Relaxed structures: Ni3B

In Ni3B, one Ni atom in 18 (14-fold site) was replaced by Co or Zn. All runs used one cell of 24 atoms, in which the atoms and the lattice relaxed.

Ni3B (Cmcm), relaxed in HSE06:
{"group": "Cmcm", "cell": {"a": 2.675, "b": 8.145, "c": 6.718}, "sites": [["B", "4c", 0, 0.237, 0.75], ["Ni", "4c", 0, 0.0805, 0.25], ["Ni", "8f", 0, 0.3622, 0.0666]]}

Ni3B (Cmcm), relaxed in HSEsol:
{"group": "Cmcm", "cell": {"a": 2.655, "b": 8.067, "c": 6.643}, "sites": [["B", "4c", 0, 0.2376, 0.75], ["Ni", "4c", 0, 0.0789, 0.25], ["Ni", "8f", 0, 0.3624, 0.0657]]}

Co substituting for Ni (14-fold site) in Ni3B (Cmcm), 1 in 18, spin-polarized, relaxed in r2SCAN:
{"group": "Amm2", "cell": {"a": 6.603, "b": 8.241, "c": 8.086}, "sites": [["B", "2a", 0, 0, 0.0904], ["B", "2b", 0.5, 0, 0.5764], ["B", "4d", 0, 0.1665, 0.5953], ["B", "4e", 0.5, 0.1669, 0.0676], ["Co", "2b", 0.5, 0, 0.2614], ["Ni", "2a", 0, 0, 0.4095], ["Ni", "4c", 0.1858, 0, 0.6947], ["Ni", "4c", 0.3138, 0, 0.9712], ["Ni", "4d", 0, 0.1684, 0.9079], ["Ni", "4e", 0.5, 0.1695, 0.759], ["Ni", "8f", 0.1855, 0.1651, 0.1947], ["Ni", "8f", 0.3137, 0.1656, 0.4731]]}

Co substituting for Ni (14-fold site) in Ni3B (Cmcm), 1 in 18, spin-polarized, relaxed in PBEsol:
{"group": "Amm2", "cell": {"a": 6.626, "b": 8.097, "c": 8.122}, "sites": [["B", "2a", 0, 0, 0.0893], ["B", "2b", 0.5, 0, 0.5743], ["B", "4d", 0, 0.1668, 0.5946], ["B", "4e", 0.5, 0.166, 0.0733], ["Co", "2b", 0.5, 0, 0.2576], ["Ni", "2a", 0, 0, 0.4099], ["Ni", "4c", 0.1861, 0, 0.6953], ["Ni", "4c", 0.3137, 0, 0.971], ["Ni", "4d", 0, 0.1682, 0.9072], ["Ni", "4e", 0.5, 0.1679, 0.7592], ["Ni", "8f", 0.1856, 0.1647, 0.1952], ["Ni", "8f", 0.3142, 0.1661, 0.4718]]}

Co substituting for Ni (14-fold site) in Ni3B (Cmcm), 1 in 18, spin-polarized, relaxed in HSE06:
{"group": "Amm2", "cell": {"a": 6.689, "b": 8.043, "c": 8.207}, "sites": [["B", "2a", 0, 0, 0.0951], ["B", "2b", 0.5, 0, 0.5734], ["B", "4d", 0, 0.1659, 0.5938], ["B", "4e", 0.5, 0.1683, 0.0649], ["Co", "2b", 0.5, 0, 0.2609], ["Ni", "2a", 0, 0, 0.4118], ["Ni", "4c", 0.1835, 0, 0.6953], ["Ni", "4c", 0.3157, 0, 0.9712], ["Ni", "4d", 0, 0.1665, 0.9137], ["Ni", "4e", 0.5, 0.1675, 0.7538], ["Ni", "8f", 0.1838, 0.1668, 0.1962], ["Ni", "8f", 0.3146, 0.1665, 0.4721]]}

Co substituting for Ni (14-fold site) in Ni3B (Cmcm), 1 in 18, spin-polarized, relaxed in HSEsol:
{"group": "Amm2", "cell": {"a": 6.615, "b": 7.973, "c": 8.131}, "sites": [["B", "2a", 0, 0, 0.0942], ["B", "2b", 0.5, 0, 0.5743], ["B", "4d", 0, 0.1659, 0.5934], ["B", "4e", 0.5, 0.168, 0.0661], ["Co", "2b", 0.5, 0, 0.2618], ["Ni", "2a", 0, 0, 0.4102], ["Ni", "4c", 0.1845, 0, 0.6955], ["Ni", "4c", 0.3147, 0, 0.971], ["Ni", "4d", 0, 0.1667, 0.9119], ["Ni", "4e", 0.5, 0.1677, 0.7556], ["Ni", "8f", 0.1847, 0.1668, 0.1963], ["Ni", "8f", 0.3139, 0.1664, 0.4719]]}

Zn substituting for Ni (14-fold site) in Ni3B (Cmcm), 1 in 18, relaxed in r2SCAN:
{"group": "Amm2", "cell": {"a": 6.584, "b": 8.386, "c": 8.049}, "sites": [["B", "2a", 0, 0, 0.0928], ["B", "2b", 0.5, 0, 0.5919], ["B", "4d", 0, 0.1639, 0.595], ["B", "4e", 0.5, 0.1733, 0.0495], ["Ni", "2a", 0, 0, 0.4051], ["Ni", "4c", 0.1849, 0, 0.698], ["Ni", "4c", 0.3153, 0, 0.9728], ["Ni", "4d", 0, 0.169, 0.9099], ["Ni", "4e", 0.5, 0.1763, 0.7608], ["Ni", "8f", 0.1851, 0.1671, 0.1925], ["Ni", "8f", 0.3114, 0.1599, 0.4754], ["Zn", "2b", 0.5, 0, 0.2665]]}

Zn substituting for Ni (14-fold site) in Ni3B (Cmcm), 1 in 18, relaxed in PBEsol:
{"group": "Amm2", "cell": {"a": 6.569, "b": 8.332, "c": 8.063}, "sites": [["B", "2a", 0, 0, 0.093], ["B", "2b", 0.5, 0, 0.5919], ["B", "4d", 0, 0.1634, 0.5934], ["B", "4e", 0.5, 0.1735, 0.0517], ["Ni", "2a", 0, 0, 0.4032], ["Ni", "4c", 0.1855, 0, 0.6984], ["Ni", "4c", 0.3149, 0, 0.9728], ["Ni", "4d", 0, 0.1686, 0.9094], ["Ni", "4e", 0.5, 0.1757, 0.7619], ["Ni", "8f", 0.1856, 0.1678, 0.1926], ["Ni", "8f", 0.3109, 0.1597, 0.475], ["Zn", "2b", 0.5, 0, 0.2666]]}

Zn substituting for Ni (14-fold site) in Ni3B (Cmcm), 1 in 18, relaxed in HSE06:
{"group": "Amm2", "cell": {"a": 6.703, "b": 8.148, "c": 8.149}, "sites": [["B", "2a", 0, 0, 0.0985], ["B", "2b", 0.5, 0, 0.5863], ["B", "4d", 0, 0.1625, 0.594], ["B", "4e", 0.5, 0.1748, 0.046], ["Ni", "2a", 0, 0, 0.4073], ["Ni", "4c", 0.1831, 0, 0.6988], ["Ni", "4c", 0.3173, 0, 0.9738], ["Ni", "4d", 0, 0.1666, 0.9159], ["Ni", "4e", 0.5, 0.1746, 0.7559], ["Ni", "8f", 0.1827, 0.1686, 0.1946], ["Ni", "8f", 0.3122, 0.1604, 0.4738], ["Zn", "2b", 0.5, 0, 0.2655]]}

Zn substituting for Ni (14-fold site) in Ni3B (Cmcm), 1 in 18, relaxed in HSEsol:
{"group": "Amm2", "cell": {"a": 6.625, "b": 8.078, "c": 8.077}, "sites": [["B", "2a", 0, 0, 0.0969], ["B", "2b", 0.5, 0, 0.5871], ["B", "4d", 0, 0.1624, 0.5939], ["B", "4e", 0.5, 0.1746, 0.0479], ["Ni", "2a", 0, 0, 0.4058], ["Ni", "4c", 0.1841, 0, 0.6991], ["Ni", "4c", 0.3164, 0, 0.9733], ["Ni", "4d", 0, 0.1672, 0.914], ["Ni", "4e", 0.5, 0.1748, 0.7575], ["Ni", "8f", 0.1837, 0.1683, 0.1944], ["Ni", "8f", 0.3115, 0.1604, 0.4737], ["Zn", "2b", 0.5, 0, 0.2664]]}
